Relaxed structures: Pb3SnS2Se2

In Pb3SnS2Se2, one Se atom in 8 (next to 6 Pb) was replaced by P or As. All runs used one cell of 32 atoms, in which the atoms and the lattice relaxed.

Pb3SnS2Se2 (Pmm2), relaxed in r2SCAN (our DFT code):
{"group": "Pmm2", "cell": {"a": 4.254, "b": 6.059, "c": 8.622}, "sites": [["Pb", "1a", 0, 0, 0.0049], ["Pb", "1d", 0.5, 0.5, 0.2642], ["Pb", "1d", 0.5, 0.5, 0.7455], ["S", "1b", 0, 0.5, 0.5006], ["S", "1c", 0.5, 0, 0.7266], ["Se", "1b", 0, 0.5, 0.9972], ["Se", "1c", 0.5, 0, 0.2434], ["Sn", "1a", 0, 0, 0.5175]]}

Pb3SnS2Se2 (Pmm2), relaxed in LDA (CP2K):
{"group": "Pmm2", "cell": {"a": 4.154, "b": 5.895, "c": 8.327}, "sites": [["Pb", "1a", 0, 0, 0.9958], ["Pb", "1d", 0.5, 0.5, 0.2597], ["Pb", "1d", 0.5, 0.5, 0.7435], ["S", "1b", 0, 0.5, 0.5006], ["S", "1c", 0.5, 0, 0.7395], ["Se", "1b", 0, 0.5, 0.9988], ["Se", "1c", 0.5, 0, 0.2519], ["Sn", "1a", 0, 0, 0.5102]]}

P substituting for Se (next to 6 Pb) in Pb3SnS2Se2 (Pmm2), 1 in 8, relaxed in r2SCAN (our DFT code):
{"group": "Fmm2", "cell": {"a": 12.031, "b": 17.052, "c": 17.023}, "sites": [["P", "4a", 0, 0, 0.2492], ["Pb", "8b", 0.25, 0.25, 0.2508], ["Pb", "8c", 0, 0.1187, 0.3737], ["Pb", "8c", 0, 0.1209, 0.1262], ["Pb", "8c", 0, 0.1241, 0.8804], ["Pb", "8c", 0, 0.1257, 0.6205], ["Pb", "8d", 0.2407, 0, 0.2453], ["S", "4a", 0, 0, 0.0014], ["S", "4a", 0, 0, 0.5014], ["S", "8c", 0, 0.2499, 0.4999], ["S", "16e", 0.2499, 0.1181, 0.6192], ["Se", "4a", 0, 0, 0.7496], ["Se", "8c", 0, 0.2497, 0.7496], ["Se", "16e", 0.2499, 0.1296, 0.8773], ["Sn", "8b", 0.25, 0.25, 0.4985], ["Sn", "8d", 0.2496, 0, 0.5114]]}

P substituting for Se (next to 6 Pb) in Pb3SnS2Se2 (Pmm2), 1 in 8, relaxed in PBEsol (our DFT code):
{"group": "Fmm2", "cell": {"a": 11.897, "b": 16.766, "c": 16.815}, "sites": [["P", "4a", 0, 0, 0.7507], ["Pb", "8b", 0.25, 0.25, 0.2544], ["Pb", "8c", 0, 0.1197, 0.626], ["Pb", "8c", 0, 0.1209, 0.8743], ["Pb", "8c", 0, 0.1248, 0.1198], ["Pb", "8c", 0, 0.1252, 0.3795], ["Pb", "8d", 0.241, 0, 0.7542], ["S", "4a", 0, 0, 0.4989], ["S", "4a", 0, 0, 0.9987], ["S", "8c", 0, 0.2497, 0.4995], ["S", "16e", 0.2499, 0.1243, 0.3795], ["Se", "4a", 0, 0, 0.25], ["Se", "8c", 0, 0.2495, 0.2495], ["Se", "16e", 0.2499, 0.1257, 0.1211], ["Sn", "8b", 0.25, 0.25, 0.4968], ["Sn", "8d", 0.2497, 0, 0.4958]]}

P substituting for Se (next to 6 Pb) in Pb3SnS2Se2 (Pmm2), 1 in 8, relaxed in LDA (CP2K):
{"group": "Fmm2", "cell": {"a": 11.724, "b": 16.546, "c": 16.57}, "sites": [["P", "4a", 0, 0, 0.7509], ["Pb", "8b", 0.25, 0.25, 0.2538], ["Pb", "8c", 0, 0.1195, 0.6263], ["Pb", "8c", 0, 0.121, 0.8738], ["Pb", "8c", 0, 0.1248, 0.1201], ["Pb", "8c", 0, 0.1253, 0.3789], ["Pb", "8d", 0.241, 0, 0.754], ["S", "4a", 0, 0, 0.4988], ["S", "4a", 0, 0, 0.9987], ["S", "8c", 0, 0.2498, 0.4999], ["S", "16e", 0.2499, 0.124, 0.3789], ["Se", "4a", 0, 0, 0.2505], ["Se", "8c", 0, 0.2495, 0.2495], ["Se", "16e", 0.2499, 0.126, 0.122], ["Sn", "8b", 0.25, 0.25, 0.4969], ["Sn", "8d", 0.2497, 0, 0.4956]]}

As substituting for Se (next to 6 Pb) in Pb3SnS2Se2 (Pmm2), 1 in 8, relaxed in r2SCAN (our DFT code):
{"group": "Fmm2", "cell": {"a": 12.076, "b": 17.144, "c": 17.01}, "sites": [["As", "4a", 0, 0, 0.2489], ["Pb", "8b", 0.25, 0.25, 0.2435], ["Pb", "8c", 0, 0.1213, 0.1233], ["Pb", "8c", 0, 0.1225, 0.3754], ["Pb", "8c", 0, 0.1243, 0.62], ["Pb", "8c", 0, 0.1265, 0.8795], ["Pb", "8d", 0.2447, 0, 0.2492], ["S", "4a", 0, 0, 0.4992], ["S", "4a", 0, 0, 0.9992], ["S", "8c", 0, 0.2497, 0.5013], ["S", "16e", 0.2496, 0.1337, 0.6222], ["Se", "4a", 0, 0, 0.7492], ["Se", "8c", 0, 0.2494, 0.7495], ["Se", "16e", 0.2497, 0.1191, 0.8792], ["Sn", "8b", 0.25, 0.25, 0.0117], ["Sn", "8d", 0.2496, 0, 0.9957]]}

As substituting for Se (next to 6 Pb) in Pb3SnS2Se2 (Pmm2), 1 in 8, relaxed in PBEsol (our DFT code):
{"group": "Fmm2", "cell": {"a": 11.928, "b": 16.78, "c": 16.852}, "sites": [["As", "4a", 0, 0, 0.7503], ["Pb", "8b", 0.25, 0.25, 0.2543], ["Pb", "8c", 0, 0.122, 0.6236], ["Pb", "8c", 0, 0.1226, 0.8763], ["Pb", "8c", 0, 0.1249, 0.12], ["Pb", "8c", 0, 0.1251, 0.3794], ["Pb", "8d", 0.245, 0, 0.7543], ["S", "4a", 0, 0, 0.4987], ["S", "4a", 0, 0, 0.9993], ["S", "8c", 0, 0.2498, 0.4994], ["S", "16e", 0.2495, 0.125, 0.3795], ["Se", "4a", 0, 0, 0.2501], ["Se", "8c", 0, 0.2495, 0.2498], ["Se", "16e", 0.2497, 0.1256, 0.1211], ["Sn", "8b", 0.25, 0.25, 0.4964], ["Sn", "8d", 0.2498, 0, 0.4961]]}

As substituting for Se (next to 6 Pb) in Pb3SnS2Se2 (Pmm2), 1 in 8, relaxed in LDA (CP2K):
{"group": "Fmm2", "cell": {"a": 11.752, "b": 16.56, "c": 16.611}, "sites": [["As", "4a", 0, 0, 0.7505], ["Pb", "8b", 0.25, 0.25, 0.254], ["Pb", "8c", 0, 0.1216, 0.6241], ["Pb", "8c", 0, 0.1225, 0.8755], ["Pb", "8c", 0, 0.1248, 0.1202], ["Pb", "8c", 0, 0.1252, 0.3788], ["Pb", "8d", 0.2445, 0, 0.7544], ["S", "4a", 0, 0, 0.4986], ["S", "4a", 0, 0, 0.9992], ["S", "8c", 0, 0.2498, 0.4997], ["S", "16e", 0.2495, 0.1244, 0.3788], ["Se", "4a", 0, 0, 0.2503], ["Se", "8c", 0, 0.2495, 0.2496], ["Se", "16e", 0.2497, 0.126, 0.1219], ["Sn", "8b", 0.25, 0.25, 0.4971], ["Sn", "8d", 0.2497, 0, 0.4959]]}
